Orthorhombic MnRu11C4 from first principles

The starting structure is that of VRe11B4 (Amm2), with V replaced by Mn, B replaced by C, and Re replaced by Ru.

VASP relaxed the atoms and the lattice in PBE, with PBE PAW potentials (C, Mn_pv, Ru_pv), a 520 eV cutoff, Gaussian smearing of 0.1 eV and 2×10×10 k-points along the computed cell's own vectors. The spins are collinear and spin–orbit coupling is left out, so no moment has an orbital part. An atom's moment is the part within a sphere round it, so the atoms' moments needn't add up to the cell's. In a test, such moments on V to Ni lay typically 0.2 to 0.4 μB from measured ordered moments.

Computing times, on virtual CPUs of a shared Intel Xeon server
Method | k-points | Work | Runs | Total CPU time
PBE (VASP) | 2×10×10 | 1 cell of 16 atoms, relaxed | 3 | 4 h
A total includes any relaxation, mostly from another method's geometry, and further runs for band edges, spin states, other properties or references, whose cells and meshes can differ.

The PBE formation energy is against the pure elements, each relaxed by the same method, and has no fitted corrections. In a test on known compounds, such values lay typically 0.05 eV per atom from measured enthalpies, and over 0.18 in one case of ten.

The crystal is orthorhombic, Amm2 (No. 38), with a = 15.185 Å, b = 2.757 Å, c = 8.932 Å. These and the sites are of the conventional cell, and the computed one has 16 atoms.

Element | Site | Position | Spin moment in PBE (μB)
C | 2a | 0, 0, 0.7331 | −0.07
C | 2b | 1/2, 0, 0.7243 | 0.00
C | 4c | 0.2487, 0, 0.2741 | 0.00
Mn | 2a | 0, 0, 0.4038 | 2.59
Ru | 4c | 0.0866, 0, 0.1337 | −0.08
Ru | 4c | 0.4125, 0, 0.1317 | −0.01
Ru | 4c | 0.1611, 0, 0.8668 | −0.08
Ru | 4c | 0.3364, 0, 0.8669 | −0.01
Ru | 2b | 1/2, 0, 0.4052 | 0.04
Ru | 4c | 0.2479, 0, 0.5936 | 0.08

Net spin moment of the 16-atom cell: PBE gives 2.36 μB
Formation energy: PBE gives 0.284 eV/atom
Volume: PBE gives 11.69 Å³ per atom

In PBE the state given has parallel spins, and no gap or one of under 0.1 eV. Its spins started with sizes of 4 μB on Mn. The crystal was relaxed from a start with parallel spins. No other order was tried, so the true one is left open. The relaxation kept the symmetry of the atoms and their starting spins. Any distortions of under 0.02 Å were then averaged out.

As the formation energy is positive, the crystal is unstable against its elements in this method.